Relaxed structures: AlB2N3

Biaxial strain was applied to AlB2N3 in the (001) plane. Positive strain is tensile. The atoms and the rest of the lattice relaxed, so that the only stress is the imposed one.

AlB2N3 (I-4m2), relaxed in revPBE (VASP):
{"group": "I-4m2", "cell": {"a": 2.734, "c": 12.01}, "sites": [["Al", "2b", 0, 0, 0.5], ["B", "4e", 0, 0, 0.1756], ["N", "2c", 0, 0.5, 0.25], ["N", "4f", 0, 0.5, 0.6027]]}

AlB2N3 (I-4m2), relaxed in MS2 (VASP):
{"group": "I-4m2", "cell": {"a": 2.704, "c": 11.891}, "sites": [["Al", "2b", 0, 0, 0.5], ["B", "4e", 0, 0, 0.1757], ["N", "2c", 0, 0.5, 0.25], ["N", "4f", 0, 0.5, 0.6025]]}

AlB2N3 (I-4m2), -1.6% biaxial strain in the (001) plane, relaxed in PBEsol (Quantum ESPRESSO):
{"group": "I-4m2", "cell": {"a": 2.664, "c": 12.025}, "sites": [["Al", "2b", 0, 0, 0.5], ["B", "4e", 0, 0, 0.1759], ["N", "2c", 0, 0.5, 0.25], ["N", "4f", 0, 0.5, 0.6034]]}

AlB2N3 (I-4m2), -1.6% biaxial strain in the (001) plane, relaxed in revPBE (VASP):
{"group": "I-4m2", "cell": {"a": 2.69, "c": 12.112}, "sites": [["Al", "2b", 0, 0, 0.5], ["B", "4e", 0, 0, 0.1757], ["N", "2c", 0, 0.5, 0.25], ["N", "4f", 0, 0.5, 0.6029]]}

AlB2N3 (I-4m2), -1.6% biaxial strain in the (001) plane, relaxed in MS2 (VASP):
{"group": "I-4m2", "cell": {"a": 2.661, "c": 11.995}, "sites": [["Al", "2b", 0, 0, 0.5], ["B", "4e", 0, 0, 0.1758], ["N", "2c", 0, 0.5, 0.25], ["N", "4f", 0, 0.5, 0.6027]]}

AlB2N3 (I-4m2), -0.8% biaxial strain in the (001) plane, relaxed in PBEsol (Quantum ESPRESSO):
{"group": "I-4m2", "cell": {"a": 2.686, "c": 11.972}, "sites": [["Al", "2b", 0, 0, 0.5], ["B", "4e", 0, 0, 0.1759], ["N", "2c", 0, 0.5, 0.25], ["N", "4f", 0, 0.5, 0.6033]]}

AlB2N3 (I-4m2), -0.8% biaxial strain in the (001) plane, relaxed in revPBE (VASP):
{"group": "I-4m2", "cell": {"a": 2.712, "c": 12.061}, "sites": [["Al", "2b", 0, 0, 0.5], ["B", "4e", 0, 0, 0.1757], ["N", "2c", 0, 0.5, 0.25], ["N", "4f", 0, 0.5, 0.6028]]}

AlB2N3 (I-4m2), -0.8% biaxial strain in the (001) plane, relaxed in MS2 (VASP):
{"group": "I-4m2", "cell": {"a": 2.682, "c": 11.944}, "sites": [["Al", "2b", 0, 0, 0.5], ["B", "4e", 0, 0, 0.1757], ["N", "2c", 0, 0.5, 0.25], ["N", "4f", 0, 0.5, 0.6026]]}

AlB2N3 (I-4m2), +0.8% biaxial strain in the (001) plane, relaxed in PBEsol (Quantum ESPRESSO):
{"group": "I-4m2", "cell": {"a": 2.729, "c": 11.864}, "sites": [["Al", "2b", 0, 0, 0.5], ["B", "4e", 0, 0, 0.1758], ["N", "2c", 0, 0.5, 0.25], ["N", "4f", 0, 0.5, 0.6031]]}

AlB2N3 (I-4m2), +0.8% biaxial strain in the (001) plane, relaxed in revPBE (VASP):
{"group": "I-4m2", "cell": {"a": 2.756, "c": 11.957}, "sites": [["Al", "2b", 0, 0, 0.5], ["B", "4e", 0, 0, 0.1756], ["N", "2c", 0, 0.5, 0.25], ["N", "4f", 0, 0.5, 0.6026]]}

AlB2N3 (I-4m2), +0.8% biaxial strain in the (001) plane, relaxed in MS2 (VASP):
{"group": "I-4m2", "cell": {"a": 2.726, "c": 11.837}, "sites": [["Al", "2b", 0, 0, 0.5], ["B", "4e", 0, 0, 0.1757], ["N", "2c", 0, 0.5, 0.25], ["N", "4f", 0, 0.5, 0.6024]]}

AlB2N3 (I-4m2), +1.6% biaxial strain in the (001) plane, relaxed in PBEsol (Quantum ESPRESSO):
{"group": "I-4m2", "cell": {"a": 2.75, "c": 11.807}, "sites": [["Al", "2b", 0, 0, 0.5], ["B", "4e", 0, 0, 0.1758], ["N", "2c", 0, 0.5, 0.25], ["N", "4f", 0, 0.5, 0.603]]}

AlB2N3 (I-4m2), +1.6% biaxial strain in the (001) plane, relaxed in revPBE (VASP):
{"group": "I-4m2", "cell": {"a": 2.778, "c": 11.904}, "sites": [["Al", "2b", 0, 0, 0.5], ["B", "4e", 0, 0, 0.1755], ["N", "2c", 0, 0.5, 0.25], ["N", "4f", 0, 0.5, 0.6024]]}

AlB2N3 (I-4m2), +1.6% biaxial strain in the (001) plane, relaxed in MS2 (VASP):
{"group": "I-4m2", "cell": {"a": 2.747, "c": 11.783}, "sites": [["Al", "2b", 0, 0, 0.5], ["B", "4e", 0, 0, 0.1757], ["N", "2c", 0, 0.5, 0.25], ["N", "4f", 0, 0.5, 0.6023]]}

AlB2N3 (I-4m2), +1.6% biaxial strain in the (001) plane, other dimensions held, relaxed in PBEsol (Quantum ESPRESSO):
{"group": "I-4m2", "cell": {"a": 2.75, "c": 11.919}, "sites": [["Al", "2b", 0, 0, 0.5], ["B", "4e", 0, 0, 0.1758], ["N", "2c", 0, 0.5, 0.25], ["N", "4f", 0, 0.5, 0.603]]}

AlB2N3 (I-4m2), +1.6% biaxial strain in the (001) plane, other dimensions held, relaxed in revPBE (VASP):
{"group": "I-4m2", "cell": {"a": 2.778, "c": 12.01}, "sites": [["Al", "2b", 0, 0, 0.5], ["B", "4e", 0, 0, 0.1755], ["N", "2c", 0, 0.5, 0.25], ["N", "4f", 0, 0.5, 0.6024]]}

AlB2N3 (I-4m2), +1.6% biaxial strain in the (001) plane, other dimensions held, relaxed in MS2 (VASP):
{"group": "I-4m2", "cell": {"a": 2.747, "c": 11.891}, "sites": [["Al", "2b", 0, 0, 0.5], ["B", "4e", 0, 0, 0.1756], ["N", "2c", 0, 0.5, 0.25], ["N", "4f", 0, 0.5, 0.6023]]}
